Relaxed structures: VIr3

In VIr3, one V atom in 8 was replaced by Ag, Cd or In. All runs used one cell of 32 atoms, in which the atoms and the lattice relaxed.

Ag substituting for V in VIr3 (Pm-3m), 1 in 8, relaxed in r2SCAN:
{"group": "Pm-3m", "cell": {"a": 7.642}, "sites": [["Ag", "1a", 0, 0, 0], ["Ir", "12i", 0, 0.2558, 0.2558], ["Ir", "12j", 0.251, 0.251, 0.5], ["V", "1b", 0.5, 0.5, 0.5], ["V", "3c", 0, 0.5, 0.5], ["V", "3d", 0, 0, 0.5]]}

Ag substituting for V in VIr3 (Pm-3m), 1 in 8, relaxed in PBEsol:
{"group": "Pm-3m", "cell": {"a": 7.61}, "sites": [["Ag", "1a", 0, 0, 0], ["Ir", "12i", 0, 0.2555, 0.2555], ["Ir", "12j", 0.2509, 0.2509, 0.5], ["V", "1b", 0.5, 0.5, 0.5], ["V", "3c", 0, 0.5, 0.5], ["V", "3d", 0, 0, 0.5]]}

Ag substituting for V in VIr3 (Pm-3m), 1 in 8, relaxed in r2SCAN+SOC:
{"group": "Pm-3m", "cell": {"a": 7.642}, "sites": [["Ag", "1a", 0, 0, 0], ["Ir", "12i", 0, 0.2558, 0.2558], ["Ir", "12j", 0.251, 0.251, 0.5], ["V", "1b", 0.5, 0.5, 0.5], ["V", "3c", 0, 0.5, 0.5], ["V", "3d", 0, 0, 0.5]]}

Ag substituting for V in VIr3 (Pm-3m), 1 in 8, relaxed in HSE06:
{"group": "Pm-3m", "cell": {"a": 7.604}, "sites": [["Ag", "1a", 0, 0, 0], ["Ir", "12i", 0, 0.2561, 0.2561], ["Ir", "12j", 0.251, 0.251, 0.5], ["V", "1b", 0.5, 0.5, 0.5], ["V", "3c", 0, 0.5, 0.5], ["V", "3d", 0, 0, 0.5]]}

Cd substituting for V in VIr3 (Pm-3m), 1 in 8, relaxed in r2SCAN:
{"group": "Pm-3m", "cell": {"a": 7.65}, "sites": [["Cd", "1a", 0, 0, 0], ["Ir", "12i", 0, 0.257, 0.257], ["Ir", "12j", 0.2511, 0.2511, 0.5], ["V", "1b", 0.5, 0.5, 0.5], ["V", "3c", 0, 0.5, 0.5], ["V", "3d", 0, 0, 0.5]]}

Cd substituting for V in VIr3 (Pm-3m), 1 in 8, relaxed in PBEsol:
{"group": "Pm-3m", "cell": {"a": 7.619}, "sites": [["Cd", "1a", 0, 0, 0], ["Ir", "12i", 0, 0.2567, 0.2567], ["Ir", "12j", 0.2511, 0.2511, 0.5], ["V", "1b", 0.5, 0.5, 0.5], ["V", "3c", 0, 0.5, 0.5], ["V", "3d", 0, 0, 0.5]]}

Cd substituting for V in VIr3 (Pm-3m), 1 in 8, relaxed in r2SCAN+SOC:
{"group": "Pm-3m", "cell": {"a": 7.651}, "sites": [["Cd", "1a", 0, 0, 0], ["Ir", "12i", 0, 0.257, 0.257], ["Ir", "12j", 0.2511, 0.2511, 0.5], ["V", "1b", 0.5, 0.5, 0.5], ["V", "3c", 0, 0.5, 0.5], ["V", "3d", 0, 0, 0.5]]}

Cd substituting for V in VIr3 (Pm-3m), 1 in 8, relaxed in HSE06:
{"group": "Pm-3m", "cell": {"a": 7.613}, "sites": [["Cd", "1a", 0, 0, 0], ["Ir", "12i", 0, 0.2571, 0.2571], ["Ir", "12j", 0.2511, 0.2511, 0.5], ["V", "1b", 0.5, 0.5, 0.5], ["V", "3c", 0, 0.5, 0.5], ["V", "3d", 0, 0, 0.5]]}

In substituting for V in VIr3 (Pm-3m), 1 in 8, relaxed in r2SCAN:
{"group": "Pm-3m", "cell": {"a": 7.654}, "sites": [["In", "1a", 0, 0, 0], ["Ir", "12i", 0, 0.257, 0.257], ["Ir", "12j", 0.251, 0.251, 0.5], ["V", "1b", 0.5, 0.5, 0.5], ["V", "3c", 0, 0.5, 0.5], ["V", "3d", 0, 0, 0.5]]}

In substituting for V in VIr3 (Pm-3m), 1 in 8, relaxed in PBEsol:
{"group": "Pm-3m", "cell": {"a": 7.623}, "sites": [["In", "1a", 0, 0, 0], ["Ir", "12i", 0, 0.2569, 0.2569], ["Ir", "12j", 0.2511, 0.2511, 0.5], ["V", "1b", 0.5, 0.5, 0.5], ["V", "3c", 0, 0.5, 0.5], ["V", "3d", 0, 0, 0.5]]}

In substituting for V in VIr3 (Pm-3m), 1 in 8, relaxed in r2SCAN+SOC:
{"group": "Pm-3m", "cell": {"a": 7.654}, "sites": [["In", "1a", 0, 0, 0], ["Ir", "12i", 0, 0.257, 0.257], ["Ir", "12j", 0.251, 0.251, 0.5], ["V", "1b", 0.5, 0.5, 0.5], ["V", "3c", 0, 0.5, 0.5], ["V", "3d", 0, 0, 0.5]]}

In substituting for V in VIr3 (Pm-3m), 1 in 8, relaxed in HSE06:
{"group": "Pm-3m", "cell": {"a": 7.617}, "sites": [["In", "1a", 0, 0, 0], ["Ir", "12i", 0, 0.2571, 0.2571], ["Ir", "12j", 0.251, 0.251, 0.5], ["V", "1b", 0.5, 0.5, 0.5], ["V", "3c", 0, 0.5, 0.5], ["V", "3d", 0, 0, 0.5]]}
